Crystal record: Lu2RhCoC2 (Pmmm)

Lu2RhCoC2 was built from Lu2IrCoC2 (Pmmm; itself made from LuCoC by substitution) by replacing Ir by Rh.

We optimised the atoms and lattice with plane-wave PBEsol in VASP, keeping the symmetry. For comparison we relaxed it with the machine-learned potential MACE-MPA-0.

Computing times, on virtual CPUs of a shared server
Method | k-points | One run
PBEsol (VASP) | 11×11×6 | 3.1 min on 2 CPUs
MACE-MPA-0 | n/a | under 1 s on 1 CPU
One run is the wall time to compute the 6-atom cell from scratch, at fixed geometry with those k-points, plus any analysis of its bands, orbitals and charges, which differs between methods.

A machine-learned potential finds that this structure, once disturbed, distorts and gains at least 12 meV per atom. The density of states is a broadened average over interpolated bands, and can be 20% or more from the value at the Fermi level itself. The properties listed below are for a state with no moment on Co. The formation energy's elemental references include diamond-cubic C.

data_Lu2RhCoC2
_symmetry_space_group_name_H-M 'Pmmm'
_symmetry_Int_Tables_number 47
_cell_length_a 3.554
_cell_length_b 3.772
_cell_length_c 6.436
_cell_angle_alpha 90
_cell_angle_beta 90
_cell_angle_gamma 90
loop_
_atom_site_label
_atom_site_fract_x
_atom_site_fract_y
_atom_site_fract_z
C1 0.5 0 0.5
C2 0 0.5 0
Co1 0.5 0.5 0
Lu1 0 0 0.2448
Rh1 0.5 0.5 0.5

Property | Method and value
Formation energy (eV/atom) | PBEsol gives −0.438, MACE-MPA-0 gives −0.440
Volume per atom (Å³) | PBEsol gives 14.38, MACE-MPA-0 gives 14.90
Bulk modulus (GPa) | MACE-MPA-0 gives 142
Density of states at E_F (states/eV per atom) | PBEsol gives 0.53

It has no band gap in PBEsol, and the states at the Fermi level are mainly Co d and Rh d. In GPAW, PBEsol gives a formation energy of −0.380 eV/atom.

At 0 K, MACE-MPA-0 finds it unstable, with imaginary vibration in a supercell of 48 atoms (down to 68i cm⁻¹).